Relaxed structures: TaMoN

A uniaxial stress strained TaMoN along [001]. Positive strain is tensile. The atoms and the rest of the lattice relaxed, so that the only stress is the imposed one.

TaMoN (P4/nmm), relaxed in r2SCAN (VASP):
{"group": "P4/nmm", "origin": 2, "cell": {"a": 3.081, "c": 7.83}, "sites": [["Mo", "2c", 0.25, 0.25, 0.4029], ["N", "2c", 0.25, 0.25, 0.1231], ["Ta", "2c", 0.25, 0.25, 0.8333]]}

TaMoN (P4/nmm), relaxed in rSCAN (VASP):
{"group": "P4/nmm", "origin": 2, "cell": {"a": 3.079, "c": 7.816}, "sites": [["Mo", "2c", 0.25, 0.25, 0.4031], ["N", "2c", 0.25, 0.25, 0.1236], ["Ta", "2c", 0.25, 0.25, 0.8337]]}

TaMoN (P4/nmm), -2% uniaxial strain along [001], relaxed in r2SCAN (VASP):
{"group": "P4/nmm", "origin": 2, "cell": {"a": 3.096, "c": 7.673}, "sites": [["Mo", "2c", 0.25, 0.25, 0.4041], ["N", "2c", 0.25, 0.25, 0.1231], ["Ta", "2c", 0.25, 0.25, 0.8334]]}

TaMoN (P4/nmm), -2% uniaxial strain along [001], relaxed in PBEsol (GPAW):
{"group": "P4/nmm", "origin": 2, "cell": {"a": 3.081, "c": 7.592}, "sites": [["Mo", "2c", 0.25, 0.25, 0.4043], ["N", "2c", 0.25, 0.25, 0.1251], ["Ta", "2c", 0.25, 0.25, 0.8357]]}

TaMoN (P4/nmm), -1% uniaxial strain along [001], relaxed in r2SCAN (VASP):
{"group": "P4/nmm", "origin": 2, "cell": {"a": 3.089, "c": 7.751}, "sites": [["Mo", "2c", 0.25, 0.25, 0.4036], ["N", "2c", 0.25, 0.25, 0.1232], ["Ta", "2c", 0.25, 0.25, 0.8333]]}

TaMoN (P4/nmm), -1% uniaxial strain along [001], relaxed in PBEsol (GPAW):
{"group": "P4/nmm", "origin": 2, "cell": {"a": 3.074, "c": 7.67}, "sites": [["Mo", "2c", 0.25, 0.25, 0.4038], ["N", "2c", 0.25, 0.25, 0.125], ["Ta", "2c", 0.25, 0.25, 0.8357]]}

TaMoN (P4/nmm), +1% uniaxial strain along [001], relaxed in r2SCAN (VASP):
{"group": "P4/nmm", "origin": 2, "cell": {"a": 3.074, "c": 7.908}, "sites": [["Mo", "2c", 0.25, 0.25, 0.4024], ["N", "2c", 0.25, 0.25, 0.1232], ["Ta", "2c", 0.25, 0.25, 0.8332]]}

TaMoN (P4/nmm), +1% uniaxial strain along [001], relaxed in PBEsol (GPAW):
{"group": "P4/nmm", "origin": 2, "cell": {"a": 3.061, "c": 7.824}, "sites": [["Mo", "2c", 0.25, 0.25, 0.4027], ["N", "2c", 0.25, 0.25, 0.125], ["Ta", "2c", 0.25, 0.25, 0.8359]]}

TaMoN (P4/nmm), +2% uniaxial strain along [001], relaxed in r2SCAN (VASP):
{"group": "P4/nmm", "origin": 2, "cell": {"a": 3.068, "c": 7.986}, "sites": [["Mo", "2c", 0.25, 0.25, 0.402], ["N", "2c", 0.25, 0.25, 0.1233], ["Ta", "2c", 0.25, 0.25, 0.833]]}

TaMoN (P4/nmm), +2% uniaxial strain along [001], relaxed in PBEsol (GPAW):
{"group": "P4/nmm", "origin": 2, "cell": {"a": 3.054, "c": 7.902}, "sites": [["Mo", "2c", 0.25, 0.25, 0.4022], ["N", "2c", 0.25, 0.25, 0.125], ["Ta", "2c", 0.25, 0.25, 0.8358]]}

TaMoN (P4/nmm), +2% uniaxial strain along [001], relaxed in rSCAN (VASP):
{"group": "P4/nmm", "origin": 2, "cell": {"a": 3.065, "c": 7.972}, "sites": [["Mo", "2c", 0.25, 0.25, 0.402], ["N", "2c", 0.25, 0.25, 0.1237], ["Ta", "2c", 0.25, 0.25, 0.8334]]}

TaMoN (P4/nmm), +2% uniaxial strain along [001], other dimensions held, relaxed in r2SCAN (VASP):
{"group": "P4/nmm", "origin": 2, "cell": {"a": 3.081, "c": 7.986}, "sites": [["Mo", "2c", 0.25, 0.25, 0.4022], ["N", "2c", 0.25, 0.25, 0.1235], ["Ta", "2c", 0.25, 0.25, 0.8329]]}

TaMoN (P4/nmm), +2% uniaxial strain along [001], other dimensions held, relaxed in PBEsol (GPAW):
{"group": "P4/nmm", "origin": 2, "cell": {"a": 3.067, "c": 7.902}, "sites": [["Mo", "2c", 0.25, 0.25, 0.4024], ["N", "2c", 0.25, 0.25, 0.1253], ["Ta", "2c", 0.25, 0.25, 0.8358]]}
